Relaxed structures: Ga5PAs3Sb

A uniaxial stress strained Ga5PAs3Sb along [11-20]. Positive strain is tensile. Indices refer to the conventional cell of the ordered crystal (R3m). The atoms and the rest of the lattice relaxed, so that the only stress is the imposed one.

Ga5PAs3Sb (R3m), relaxed in PBEsol (our DFT code):
{"group": "R3m", "cell": {"a": 4.037, "c": 49.473}, "sites": [["As", "3a", 0, 0, 0.2036], ["As", "3a", 0, 0, 0.3971], ["As", "3a", 0, 0, 0.9981], ["Ga", "3a", 0, 0, 0.1545], ["Ga", "3a", 0, 0, 0.3475], ["Ga", "3a", 0, 0, 0.5532], ["Ga", "3a", 0, 0, 0.7466], ["Ga", "3a", 0, 0, 0.9484], ["P", "3a", 0, 0, 0.601], ["Sb", "3a", 0, 0, 0.8]]}

Ga5PAs3Sb (R3m), relaxed in N12 (VASP):
{"group": "R3m", "cell": {"a": 4.026, "c": 49.419}, "sites": [["As", "3a", 0, 0, 0.2035], ["As", "3a", 0, 0, 0.3972], ["As", "3a", 0, 0, 0.9981], ["Ga", "3a", 0, 0, 0.1543], ["Ga", "3a", 0, 0, 0.3477], ["Ga", "3a", 0, 0, 0.5531], ["Ga", "3a", 0, 0, 0.7467], ["Ga", "3a", 0, 0, 0.9485], ["P", "3a", 0, 0, 0.6008], ["Sb", "3a", 0, 0, 0.8001]]}

Ga5PAs3Sb (R3m), relaxed in HISS (our DFT code):
{"group": "R3m", "cell": {"a": 4.019, "c": 49.369}, "sites": [["As", "3a", 0, 0, 0.0018], ["As", "3a", 0, 0, 0.6027], ["As", "3a", 0, 0, 0.7967], ["Ga", "3a", 0, 0, 0.0514], ["Ga", "3a", 0, 0, 0.253], ["Ga", "3a", 0, 0, 0.4471], ["Ga", "3a", 0, 0, 0.6522], ["Ga", "3a", 0, 0, 0.8459], ["P", "3a", 0, 0, 0.3993], ["Sb", "3a", 0, 0, 0.1999]]}

Ga5PAs3Sb (R3m), relaxed in AM05 (SIESTA):
{"group": "R3m", "cell": {"a": 4.07, "c": 49.894}, "sites": [["As", "3a", 0, 0, 0.2035], ["As", "3a", 0, 0, 0.3973], ["As", "3a", 0, 0, 0.9981], ["Ga", "3a", 0, 0, 0.1542], ["Ga", "3a", 0, 0, 0.3477], ["Ga", "3a", 0, 0, 0.5531], ["Ga", "3a", 0, 0, 0.7469], ["Ga", "3a", 0, 0, 0.9485], ["P", "3a", 0, 0, 0.6008], ["Sb", "3a", 0, 0, 0.8001]]}

Ga5PAs3Sb (R3m), +0.75% uniaxial strain along [11-20], relaxed in PBEsol (our DFT code):
{"group": "Cm", "cell": {"a": 6.969, "b": 4.067, "c": 16.63, "beta": 97.84}, "sites": [["As", "2a", 0.2028, 0, 0.6109], ["As", "2a", 0.3968, 0, 0.1915], ["As", "2a", 0.4977, 0.5, 0.9943], ["Ga", "2a", 0.0533, 0.5, 0.6596], ["Ga", "2a", 0.1561, 0, 0.4632], ["Ga", "2a", 0.247, 0.5, 0.2398], ["Ga", "2a", 0.3478, 0, 0.0424], ["Ga", "2a", 0.4485, 0.5, 0.8452], ["P", "2a", 0.1005, 0.5, 0.8029], ["Sb", "2a", 0.2994, 0.5, 0.4001]]}

Ga5PAs3Sb (R3m), +0.75% uniaxial strain along [11-20], relaxed in r2SCAN (our DFT code):
{"group": "Cm", "cell": {"a": 6.99, "b": 4.074, "c": 16.662, "beta": 97.88}, "sites": [["As", "2a", 0.203, 0, 0.6103], ["As", "2a", 0.3971, 0, 0.1918], ["As", "2a", 0.4979, 0.5, 0.9946], ["Ga", "2a", 0.0531, 0.5, 0.6588], ["Ga", "2a", 0.1546, 0, 0.4624], ["Ga", "2a", 0.2473, 0.5, 0.2405], ["Ga", "2a", 0.348, 0, 0.043], ["Ga", "2a", 0.4487, 0.5, 0.8457], ["P", "2a", 0.1005, 0.5, 0.8023], ["Sb", "2a", 0.2998, 0.5, 0.4006]]}

Ga5PAs3Sb (R3m), +0.75% uniaxial strain along [11-20], relaxed in HISS (our DFT code):
{"group": "Cm", "cell": {"a": 6.949, "b": 4.049, "c": 16.592, "beta": 97.87}, "sites": [["As", "2a", 0.2029, 0, 0.61], ["As", "2a", 0.3969, 0, 0.192], ["As", "2a", 0.498, 0.5, 0.9946], ["Ga", "2a", 0.053, 0.5, 0.6587], ["Ga", "2a", 0.1546, 0, 0.4621], ["Ga", "2a", 0.2471, 0.5, 0.2409], ["Ga", "2a", 0.3481, 0, 0.0432], ["Ga", "2a", 0.4486, 0.5, 0.8458], ["P", "2a", 0.1004, 0.5, 0.8022], ["Sb", "2a", 0.3004, 0.5, 0.4005]]}

Ga5PAs3Sb (R3m), +0.75% uniaxial strain along [11-20], relaxed in AM05 (SIESTA):
{"group": "Cm", "cell": {"a": 7.032, "b": 4.101, "c": 16.77, "beta": 97.86}, "sites": [["As", "2a", 0.2031, 0, 0.6107], ["As", "2a", 0.3969, 0, 0.1918], ["As", "2a", 0.4977, 0.5, 0.9943], ["Ga", "2a", 0.0534, 0.5, 0.6593], ["Ga", "2a", 0.1555, 0, 0.4627], ["Ga", "2a", 0.2471, 0.5, 0.2404], ["Ga", "2a", 0.3478, 0, 0.0427], ["Ga", "2a", 0.4485, 0.5, 0.8451], ["P", "2a", 0.1005, 0.5, 0.8026], ["Sb", "2a", 0.2996, 0.5, 0.4004]]}

Ga5PAs3Sb (R3m), +1.5% uniaxial strain along [11-20], relaxed in PBEsol (our DFT code):
{"group": "Cm", "cell": {"a": 6.953, "b": 4.097, "c": 16.601, "beta": 97.66}, "sites": [["As", "2a", 0.2023, 0, 0.611], ["As", "2a", 0.3966, 0, 0.1916], ["As", "2a", 0.4975, 0.5, 0.9945], ["Ga", "2a", 0.0534, 0.5, 0.6595], ["Ga", "2a", 0.1567, 0, 0.4631], ["Ga", "2a", 0.2473, 0.5, 0.2398], ["Ga", "2a", 0.3481, 0, 0.0423], ["Ga", "2a", 0.4486, 0.5, 0.8451], ["P", "2a", 0.1002, 0.5, 0.803], ["Sb", "2a", 0.2992, 0.5, 0.4002]]}

Ga5PAs3Sb (R3m), +1.5% uniaxial strain along [11-20], relaxed in r2SCAN (our DFT code):
{"group": "Cm", "cell": {"a": 6.974, "b": 4.105, "c": 16.639, "beta": 97.72}, "sites": [["As", "2a", 0.2026, 0, 0.6104], ["As", "2a", 0.3969, 0, 0.1919], ["As", "2a", 0.4977, 0.5, 0.9947], ["Ga", "2a", 0.0533, 0.5, 0.6588], ["Ga", "2a", 0.1551, 0, 0.4623], ["Ga", "2a", 0.2476, 0.5, 0.2404], ["Ga", "2a", 0.3483, 0, 0.0429], ["Ga", "2a", 0.4488, 0.5, 0.8456], ["P", "2a", 0.1003, 0.5, 0.8024], ["Sb", "2a", 0.2994, 0.5, 0.4007]]}

Ga5PAs3Sb (R3m), +1.5% uniaxial strain along [11-20], relaxed in AM05 (SIESTA):
{"group": "Cm", "cell": {"a": 7.016, "b": 4.132, "c": 16.742, "beta": 97.69}, "sites": [["As", "2a", 0.2026, 0, 0.6109], ["As", "2a", 0.3966, 0, 0.1918], ["As", "2a", 0.4974, 0.5, 0.9944], ["Ga", "2a", 0.0536, 0.5, 0.6594], ["Ga", "2a", 0.1564, 0, 0.4628], ["Ga", "2a", 0.2474, 0.5, 0.2402], ["Ga", "2a", 0.348, 0, 0.0424], ["Ga", "2a", 0.4486, 0.5, 0.845], ["P", "2a", 0.1003, 0.5, 0.8028], ["Sb", "2a", 0.2993, 0.5, 0.4004]]}

Ga5PAs3Sb (R3m), +2.25% uniaxial strain along [11-20], relaxed in PBEsol (our DFT code):
{"group": "Cm", "cell": {"a": 6.938, "b": 4.128, "c": 16.572, "beta": 97.48}, "sites": [["As", "2a", 0.2018, 0, 0.6111], ["As", "2a", 0.3963, 0, 0.1917], ["As", "2a", 0.4972, 0.5, 0.9946], ["Ga", "2a", 0.0534, 0.5, 0.6593], ["Ga", "2a", 0.1574, 0, 0.4629], ["Ga", "2a", 0.2477, 0.5, 0.2397], ["Ga", "2a", 0.3484, 0, 0.0422], ["Ga", "2a", 0.4487, 0.5, 0.845], ["P", "2a", 0.0999, 0.5, 0.8031], ["Sb", "2a", 0.2991, 0.5, 0.4004]]}

Ga5PAs3Sb (R3m), +2.25% uniaxial strain along [11-20], relaxed in N12 (VASP):
{"group": "Cm", "cell": {"a": 6.924, "b": 4.116, "c": 16.556, "beta": 97.5}, "sites": [["As", "2a", 0.2024, 0, 0.611], ["As", "2a", 0.3964, 0, 0.1917], ["As", "2a", 0.4968, 0.5, 0.9946], ["Ga", "2a", 0.0538, 0.5, 0.6593], ["Ga", "2a", 0.1571, 0, 0.4629], ["Ga", "2a", 0.2476, 0.5, 0.2396], ["Ga", "2a", 0.3478, 0, 0.0423], ["Ga", "2a", 0.449, 0.5, 0.8453], ["P", "2a", 0.1002, 0.5, 0.8029], ["Sb", "2a", 0.299, 0.5, 0.4004]]}

Ga5PAs3Sb (R3m), +2.25% uniaxial strain along [11-20], relaxed in r2SCAN (our DFT code):
{"group": "Cm", "cell": {"a": 6.959, "b": 4.135, "c": 16.614, "beta": 97.55}, "sites": [["As", "2a", 0.2022, 0, 0.6104], ["As", "2a", 0.3968, 0, 0.192], ["As", "2a", 0.4974, 0.5, 0.9948], ["Ga", "2a", 0.0534, 0.5, 0.6587], ["Ga", "2a", 0.1557, 0, 0.4622], ["Ga", "2a", 0.248, 0.5, 0.2402], ["Ga", "2a", 0.3486, 0, 0.0428], ["Ga", "2a", 0.4489, 0.5, 0.8456], ["P", "2a", 0.1, 0.5, 0.8024], ["Sb", "2a", 0.299, 0.5, 0.4008]]}

Ga5PAs3Sb (R3m), +2.25% uniaxial strain along [11-20], relaxed in HISS (our DFT code):
{"group": "Cm", "cell": {"a": 6.921, "b": 4.109, "c": 16.542, "beta": 97.55}, "sites": [["As", "2a", 0.2022, 0, 0.6101], ["As", "2a", 0.3965, 0, 0.1922], ["As", "2a", 0.4973, 0.5, 0.9949], ["Ga", "2a", 0.0533, 0.5, 0.6584], ["Ga", "2a", 0.1557, 0, 0.4617], ["Ga", "2a", 0.2479, 0.5, 0.2408], ["Ga", "2a", 0.3485, 0, 0.0431], ["Ga", "2a", 0.4487, 0.5, 0.8457], ["P", "2a", 0.0997, 0.5, 0.8023], ["Sb", "2a", 0.3001, 0.5, 0.4009]]}

Ga5PAs3Sb (R3m), +2.25% uniaxial strain along [11-20], relaxed in AM05 (SIESTA):
{"group": "Cm", "cell": {"a": 7.001, "b": 4.162, "c": 16.715, "beta": 97.52}, "sites": [["As", "2a", 0.2021, 0, 0.611], ["As", "2a", 0.3964, 0, 0.1919], ["As", "2a", 0.4971, 0.5, 0.9945], ["Ga", "2a", 0.0536, 0.5, 0.6593], ["Ga", "2a", 0.157, 0, 0.4627], ["Ga", "2a", 0.2477, 0.5, 0.24], ["Ga", "2a", 0.3484, 0, 0.0423], ["Ga", "2a", 0.4487, 0.5, 0.8449], ["P", "2a", 0.1, 0.5, 0.8029], ["Sb", "2a", 0.299, 0.5, 0.4005]]}

Ga5PAs3Sb (R3m), +2.25% uniaxial strain along [11-20], other dimensions held, relaxed in PBEsol (our DFT code):
{"group": "Cm", "cell": {"a": 6.992, "b": 4.128, "c": 16.655, "beta": 98.04}, "sites": [["As", "2a", 0.2018, 0, 0.611], ["As", "2a", 0.3969, 0, 0.1918], ["As", "2a", 0.4975, 0.5, 0.9946], ["Ga", "2a", 0.0532, 0.5, 0.6593], ["Ga", "2a", 0.1566, 0, 0.4628], ["Ga", "2a", 0.248, 0.5, 0.2397], ["Ga", "2a", 0.3486, 0, 0.0423], ["Ga", "2a", 0.4488, 0.5, 0.8451], ["P", "2a", 0.1001, 0.5, 0.803], ["Sb", "2a", 0.2985, 0.5, 0.4005]]}

Ga5PAs3Sb (R3m), +2.25% uniaxial strain along [11-20], other dimensions held, relaxed in r2SCAN (our DFT code):
{"group": "Cm", "cell": {"a": 7.005, "b": 4.135, "c": 16.689, "beta": 98.04}, "sites": [["As", "2a", 0.2021, 0, 0.6104], ["As", "2a", 0.3972, 0, 0.192], ["As", "2a", 0.4976, 0.5, 0.9948], ["Ga", "2a", 0.0532, 0.5, 0.6587], ["Ga", "2a", 0.1552, 0, 0.4621], ["Ga", "2a", 0.2483, 0.5, 0.2403], ["Ga", "2a", 0.3487, 0, 0.0428], ["Ga", "2a", 0.449, 0.5, 0.8456], ["P", "2a", 0.1002, 0.5, 0.8023], ["Sb", "2a", 0.2986, 0.5, 0.4009]]}

Ga5PAs3Sb (R3m), +2.25% uniaxial strain along [11-20], other dimensions held, relaxed in HISS (our DFT code):
{"group": "Cm", "cell": {"a": 6.961, "b": 4.109, "c": 16.619, "beta": 98.03}, "sites": [["As", "2a", 0.2021, 0, 0.61], ["As", "2a", 0.3968, 0, 0.1922], ["As", "2a", 0.4975, 0.5, 0.9948], ["Ga", "2a", 0.0532, 0.5, 0.6585], ["Ga", "2a", 0.1553, 0, 0.4617], ["Ga", "2a", 0.2481, 0.5, 0.2409], ["Ga", "2a", 0.3487, 0, 0.0431], ["Ga", "2a", 0.4488, 0.5, 0.8457], ["P", "2a", 0.0998, 0.5, 0.8022], ["Sb", "2a", 0.2997, 0.5, 0.4009]]}

Ga5PAs3Sb (R3m), +2.25% uniaxial strain along [11-20], other dimensions held, relaxed in AM05 (SIESTA):
{"group": "Cm", "cell": {"a": 7.051, "b": 4.162, "c": 16.797, "beta": 98.04}, "sites": [["As", "2a", 0.2019, 0, 0.6109], ["As", "2a", 0.397, 0, 0.1919], ["As", "2a", 0.4975, 0.5, 0.9945], ["Ga", "2a", 0.0533, 0.5, 0.6593], ["Ga", "2a", 0.1563, 0, 0.4626], ["Ga", "2a", 0.2481, 0.5, 0.2401], ["Ga", "2a", 0.3486, 0, 0.0424], ["Ga", "2a", 0.4487, 0.5, 0.8449], ["P", "2a", 0.1001, 0.5, 0.8028], ["Sb", "2a", 0.2985, 0.5, 0.4007]]}
